Crystal record: Au2Ga2SbBi3 (Pm)

Au2Ga2SbBi3 was built from In2Ga2SbBi3 (Pm; itself made from InBi by substitution) by replacing In by Au.

How was it computed?
VASP relaxed the cell in PBEsol, with PBE PAW potentials (Ga_d, Sb, Au, Bi_d), a 450 eV cutoff, Gaussian smearing of 0.1 eV. A copy was also relaxed with the machine-learned potential MACE-MPA-0.

Computing times, on virtual CPUs of a shared server
Method | k-points | One run
PBEsol (VASP) | 9×9×4 | 3.8 min on 2 CPUs
MACE-MPA-0 | n/a | under 1 s on 1 CPU
One run is the wall time to compute the 8-atom cell from scratch, at fixed geometry with those k-points, plus any analysis of its bands, orbitals and charges, which differs between methods.

The cell's proportions changed by 58% as it relaxed. The density of states is a broadened average over interpolated bands, and can be 20% or more from the value at the Fermi level itself. In a related crystal, the density of states at E_F still moved on a denser k-mesh.

Where are the atoms?
data_Au2Ga2SbBi3
_symmetry_space_group_name_H-M 'Pm'
_symmetry_Int_Tables_number 6
_cell_length_a 6.189
_cell_length_b 3.958
_cell_length_c 8.102
_cell_angle_alpha 90
_cell_angle_beta 93.12
_cell_angle_gamma 90
loop_
_atom_site_label
_atom_site_fract_x
_atom_site_fract_y
_atom_site_fract_z
Ga1 0.98 0.5 0.2753
Ga2 0.021 0 0.9737
Au1 0.0038 0.5 0.7552
Au2 0.9816 0 0.4955
Sb1 0.653 0.5 0.5115
Bi1 0.669 0.5 0.0022
Bi2 0.3294 0 0.2562
Bi3 0.3622 0 0.7304

What does the calculation predict?
Volume per atom (Å³): PBEsol gives 24.77, MACE-MPA-0 gives 26.54
Bulk modulus (GPa): MACE-MPA-0 gives 36
Density of states at E_F (states/eV per atom): PBEsol gives 0.39

It has no band gap in PBEsol.

What is known of its stability?
At 0 K, MACE-MPA-0 finds no imaginary vibration in a supercell of 32 atoms.